Relaxed structures: VMn2As

In VMn2As, one As atom in 8 was replaced by P or Ge. All runs used one cell of 32 atoms, in which the atoms and the lattice relaxed.

VMn2As (Fm-3m), relaxed in r2SCAN:
{"group": "Fm-3m", "cell": {"a": 5.678}, "sites": [["As", "4b", 0, 0, 0.5], ["Mn", "8c", 0.25, 0.25, 0.25], ["V", "4a", 0, 0, 0]]}

VMn2As (Fm-3m), relaxed in r2SCAN+SOC:
{"group": "Fm-3m", "cell": {"a": 5.678}, "sites": [["As", "4b", 0, 0, 0.5], ["Mn", "8c", 0.25, 0.25, 0.25], ["V", "4a", 0, 0, 0]]}

VMn2As (Fm-3m), relaxed in HSE06:
{"group": "Fm-3m", "cell": {"a": 5.641}, "sites": [["As", "4b", 0, 0, 0.5], ["Mn", "8c", 0.25, 0.25, 0.25], ["V", "4a", 0, 0, 0]]}

P substituting for As in VMn2As (Fm-3m), 1 in 8, relaxed in r2SCAN:
{"group": "Fm-3m", "cell": {"a": 11.321}, "sites": [["As", "4a", 0, 0, 0], ["As", "24d", 0, 0.25, 0.25], ["Mn", "32f", 0.123, 0.123, 0.377], ["Mn", "32f", 0.1256, 0.1256, 0.1256], ["P", "4b", 0, 0, 0.5], ["V", "8c", 0.25, 0.25, 0.25], ["V", "24e", 0, 0, 0.2518]]}

P substituting for As in VMn2As (Fm-3m), 1 in 8, relaxed in PBEsol:
{"group": "Fm-3m", "cell": {"a": 11.277}, "sites": [["As", "4a", 0, 0, 0], ["As", "24d", 0, 0.25, 0.25], ["Mn", "32f", 0.123, 0.123, 0.377], ["Mn", "32f", 0.1256, 0.1256, 0.1256], ["P", "4b", 0, 0, 0.5], ["V", "8c", 0.25, 0.25, 0.25], ["V", "24e", 0, 0, 0.2519]]}

P substituting for As in VMn2As (Fm-3m), 1 in 8, relaxed in r2SCAN+SOC:
{"group": "Fm-3m", "cell": {"a": 11.321}, "sites": [["As", "4a", 0, 0, 0], ["As", "24d", 0, 0.25, 0.25], ["Mn", "32f", 0.123, 0.123, 0.377], ["Mn", "32f", 0.1256, 0.1256, 0.1256], ["P", "4b", 0, 0, 0.5], ["V", "8c", 0.25, 0.25, 0.25], ["V", "24e", 0, 0, 0.2518]]}

P substituting for As in VMn2As (Fm-3m), 1 in 8, relaxed in HSE06:
{"group": "Fm-3m", "cell": {"a": 11.248}, "sites": [["As", "4a", 0, 0, 0], ["As", "24d", 0, 0.25, 0.25], ["Mn", "32f", 0.1231, 0.1231, 0.3769], ["Mn", "32f", 0.1256, 0.1256, 0.1256], ["P", "4b", 0, 0, 0.5], ["V", "8c", 0.25, 0.25, 0.25], ["V", "24e", 0, 0, 0.2517]]}

Ge substituting for As in VMn2As (Fm-3m), 1 in 8, relaxed in r2SCAN:
{"group": "Fm-3m", "cell": {"a": 11.364}, "sites": [["As", "4a", 0, 0, 0], ["As", "24d", 0, 0.25, 0.25], ["Ge", "4b", 0, 0, 0.5], ["Mn", "32f", 0.1247, 0.1247, 0.1247], ["Mn", "32f", 0.1257, 0.1257, 0.3743], ["V", "8c", 0.25, 0.25, 0.25], ["V", "24e", 0, 0, 0.251]]}

Ge substituting for As in VMn2As (Fm-3m), 1 in 8, relaxed in PBEsol:
{"group": "Fm-3m", "cell": {"a": 11.317}, "sites": [["As", "4a", 0, 0, 0], ["As", "24d", 0, 0.25, 0.25], ["Ge", "4b", 0, 0, 0.5], ["Mn", "32f", 0.1247, 0.1247, 0.1247], ["Mn", "32f", 0.1257, 0.1257, 0.3743], ["V", "8c", 0.25, 0.25, 0.25], ["V", "24e", 0, 0, 0.2512]]}

Ge substituting for As in VMn2As (Fm-3m), 1 in 8, relaxed in r2SCAN+SOC:
{"group": "Fm-3m", "cell": {"a": 11.363}, "sites": [["As", "4a", 0, 0, 0], ["As", "24d", 0, 0.25, 0.25], ["Ge", "4b", 0, 0, 0.5], ["Mn", "32f", 0.1247, 0.1247, 0.1247], ["Mn", "32f", 0.1257, 0.1257, 0.3743], ["V", "8c", 0.25, 0.25, 0.25], ["V", "24e", 0, 0, 0.251]]}

Ge substituting for As in VMn2As (Fm-3m), 1 in 8, relaxed in HSE06:
{"group": "Fm-3m", "cell": {"a": 11.289}, "sites": [["As", "4a", 0, 0, 0], ["As", "24d", 0, 0.25, 0.25], ["Ge", "4b", 0, 0, 0.5], ["Mn", "32f", 0.1247, 0.1247, 0.1247], ["Mn", "32f", 0.1258, 0.1258, 0.3742], ["V", "8c", 0.25, 0.25, 0.25], ["V", "24e", 0, 0, 0.2509]]}
